Relaxed structures: CdO

Films of CdO with (110) faces were cut to different thicknesses. Each has the bulk's composition, and bare surfaces. The in-plane lattice was held at the bulk's, and all atoms relaxed.

CdO (Fm-3m), relaxed in PBE (GPAW):
{"group": "Fm-3m", "cell": {"a": 4.762}, "sites": [["Cd", "4a", 0, 0, 0], ["O", "4b", 0, 0, 0.5]]}

The (110) surface of CdO (Fm-3m), 5.1 Å film, relaxed in PBE (GPAW):
6
Lattice="4.7616 0 0 0 3.3669 0 0 0 16.3818" pbc="T T F"
O 0 1.683 6.609
Cd 2.381 1.683 6.575
Cd 0 0 8.191
O 2.381 0 8.191
O 0 1.683 9.772
Cd 2.381 1.683 9.807

The (110) surface of CdO (Fm-3m), 10.1 Å film, relaxed in PBE (GPAW):
12
Lattice="4.7616 0 0 0 3.3669 0 0 0 21.4546" pbc="T T F"
O 0 1.683 6.611
Cd 2.381 1.683 6.61
Cd 0 0 8.128
O 2.381 0 8.158
O 0 1.683 9.91
Cd 2.381 1.683 9.919
Cd 0 0 11.535
O 2.381 0 11.544
O 0 1.683 13.296
Cd 2.381 1.683 13.327
Cd 0 0 14.844
O 2.381 0 14.844

The (110) surface of CdO (Fm-3m), 15.2 Å film, relaxed in PBE (GPAW):
18
Lattice="4.7616 0 0 0 3.3669 0 0 0 26.5273" pbc="T T F"
O 0 1.683 6.624
Cd 2.381 1.683 6.618
Cd 0 0 8.145
O 2.381 0 8.175
O 0 1.683 9.913
Cd 2.381 1.683 9.917
Cd 0 0 11.571
O 2.381 0 11.574
O 0 1.683 13.264
Cd 2.381 1.683 13.264
Cd 0 0 14.957
O 2.381 0 14.953
O 0 1.683 16.615
Cd 2.381 1.683 16.61
Cd 0 0 18.382
O 2.381 0 18.352
O 0 1.683 19.903
Cd 2.381 1.683 19.91

The (110) surface of CdO (Fm-3m), 20.3 Å film, relaxed in PBE (GPAW):
24
Lattice="4.7616 0 0 0 3.3669 0 0 0 31.6001" pbc="T T F"
O 0 1.683 6.633
Cd 2.381 1.683 6.628
Cd 0 0 8.155
O 2.381 0 8.181
O 0 1.683 9.92
Cd 2.381 1.683 9.928
Cd 0 0 11.579
O 2.381 0 11.581
O 0 1.683 13.275
Cd 2.381 1.683 13.279
Cd 0 0 14.955
O 2.381 0 14.956
O 0 1.683 16.644
Cd 2.381 1.683 16.645
Cd 0 0 18.322
O 2.381 0 18.325
O 0 1.683 20.019
Cd 2.381 1.683 20.021
Cd 0 0 21.672
O 2.381 0 21.68
O 0 1.683 23.419
Cd 2.381 1.683 23.445
Cd 0 0 24.972
O 2.381 0 24.967
